Crystal record: V3C4 (Immm)

This crystal was built from V3B4 (Immm) by replacing B by C.

Method
We optimised the atoms and lattice with plane-wave r2SCAN in our DFT code, keeping the symmetry. For comparison we relaxed it with the hybrid HSE06 (our DFT code) and PBEsol (our DFT code).

Computing times, on virtual CPUs of a shared AMD EPYC server
Method | k-points | One run
r2SCAN (our DFT code) | 12×12×12 | 60 s on 1 CPU
PBEsol (our DFT code) | 12×12×12 | 45 s on 1 CPU
MS-PBEl (VASP) | 12×12×12 | not given
r2SCAN+D3(BJ)-ATM (our DFT code) | 12×12×12 | 39 s on 1 CPU
HSE06 (our DFT code) | 10×10×10 | 48 s on 6 CPUs
RPA@r2SCAN (VASP) | n/a | not given
PBEsol+DMFT (w2dynamics) | 14×14×14 | not given
One run is the wall time to compute the 7-atom cell from scratch, at fixed geometry with those k-points, plus any analysis of its bands, orbitals and charges, which differs between methods. The RPA's time for a cell covers about twenty starts of its program, on the primitive cell and several k-meshes, which count as one run. DMFT's k-points and times are for primitive cells, which can have fewer atoms, and one run covers its bands and all the iterations of its loop.

The cell's proportions changed by 28% as it relaxed. A machine-learned potential finds that this structure, once disturbed, distorts and gains at least 100 meV per atom. The formation energy's elemental references include diamond-cubic C. HSE06 tends to make a metal's bands too wide and its moments too large, so a GGA is often nearer to measurement. The density of states is a broadened average over interpolated bands, and can be 20% or more from the value at the Fermi level itself. A review of the runs doubts the formation energy, as the cell's symmetry or starting geometry may have kept it from a lower structure.

Structure
The crystal is orthorhombic (Immm). Its primitive cell in extended XYZ format, in Å:
7
Lattice="-2.5932 0 0 0 3.6229 0 1.2966 -1.8114 -5.9685" pbc="T T T"
C -1.297 1.811 -0.774
C 0 0 -5.194
C 0 1.811 -1.617
C -1.297 0 -4.351
V 0 0 0
V 0 1.811 -3.749
V -1.297 0 -2.22

Properties
Property | Method and value
Formation energy (eV/atom) | r2SCAN gives 0.335, HSE06 gives 0.303, PBEsol gives 0.303
Volume per atom (Å³) | r2SCAN gives 8.01, HSE06 gives 7.86, PBEsol gives 7.75
Density of states at E_F (states/eV per atom) | r2SCAN gives 0.56, HSE06 gives 0.33, PBEsol gives 0.71
Highest phonon at Γ (cm⁻¹) | r2SCAN gives 1018, HSE06 gives 1060, PBEsol gives 842

It has no band gap in r2SCAN, and the states at the Fermi level are mainly V d. It has none in HSE06 either. The machine-learned potential PET-OMAD-S has no result, as it relaxes the crystal to another structure. Dynamical mean-field theory (PBEsol+DMFT in w2dynamics; U = 4.9 eV and J = 0.64 eV on V d) describes the paramagnet at 600 K. Such results depend on U and J. The paramagnet is a Fermi liquid. It has a mass enhancement of 1.3 and no large unscreened d moment.

Stability
At 0 K, r2SCAN finds it unstable, with imaginary vibration at the zone centre (down to 186i cm⁻¹). In r2SCAN it is unstable against its elements. The RPA's numerical error is about 5 meV per atom in a crystal with a clear gap and 15 in one without, or at times three times that, so it doesn't resolve smaller differences. In RPA@r2SCAN (VASP), at the r2SCAN geometry, this crystal's formation energy from the elements is 0.411 eV/atom.